Relaxed structures: PdTe2

In PdTe2, a fraction x of the Te atoms was replaced by Se. Every composition used one cell of 12 atoms with 8 of these sites, and the atoms and the lattice relaxed.

PdTe2 (Pa-3), relaxed in LDA (our DFT code):
{"group": "Pa-3", "cell": {"a": 6.524}, "sites": [["Pd", "4b", 0, 0, 0.5], ["Te", "8c", 0.132, 0.132, 0.132]]}

Pd4Te5Se3 (R3), relaxed in PBEsol (VASP):
{"group": "R3", "cell": {"a": 9.107, "c": 11.025}, "sites": [["Pd", "3a", 0, 0, 0.508], ["Pd", "9b", 0.0009, 0.509, 0.4978], ["Se", "9b", 0.0857, 0.6707, 0.2909], ["Te", "3a", 0, 0, 0.1275], ["Te", "3a", 0, 0, 0.866], ["Te", "9b", 0.084, 0.4153, 0.0442]]}

Pd4Te5Se3 (R3), relaxed in LDA (our DFT code):
{"group": "R3", "cell": {"a": 9.04, "c": 10.93}, "sites": [["Pd", "3a", 0, 0, 0.5083], ["Pd", "9b", 0.0008, 0.5093, 0.4977], ["Se", "9b", 0.0853, 0.6697, 0.2906], ["Te", "3a", 0, 0, 0.1277], ["Te", "3a", 0, 0, 0.8651], ["Te", "9b", 0.0847, 0.4147, 0.0446]]}

PdTeSe (P213), relaxed in r2SCAN (our DFT code):
{"group": "P2_13", "cell": {"a": 6.47}, "sites": [["Pd", "4a", 0.0051, 0.9949, 0.4949], ["Se", "4a", 0.114, 0.114, 0.114], ["Te", "4a", 0.1189, 0.3811, 0.6189]]}

PdTeSe (P213), relaxed in LDA (our DFT code):
{"group": "P2_13", "cell": {"a": 6.309}, "sites": [["Pd", "4a", 0.009, 0.991, 0.491], ["Se", "4a", 0.1213, 0.1213, 0.1213], ["Te", "4a", 0.1283, 0.3717, 0.6283]]}

Pd4TeSe7 (R3), relaxed in PBEsol (VASP):
{"group": "R3", "cell": {"a": 8.818, "c": 10.677}, "sites": [["Pd", "3a", 0, 0, 0.0007], ["Pd", "9b", 0.1703, 0.341, 0.334], ["Se", "3a", 0, 0, 0.6205], ["Se", "9b", 0.0141, 0.2564, 0.8733], ["Se", "9b", 0.0902, 0.6812, 0.7938], ["Te", "3a", 0, 0, 0.3755]]}

Pd4TeSe7 (R3), relaxed in LDA (our DFT code):
{"group": "R3", "cell": {"a": 8.739, "c": 10.556}, "sites": [["Pd", "3a", 0, 0, 0.0005], ["Pd", "9b", 0.1704, 0.3415, 0.3338], ["Se", "3a", 0, 0, 0.6222], ["Se", "9b", 0.0106, 0.2545, 0.8745], ["Se", "9b", 0.0884, 0.6777, 0.7928], ["Te", "3a", 0, 0, 0.3739]]}
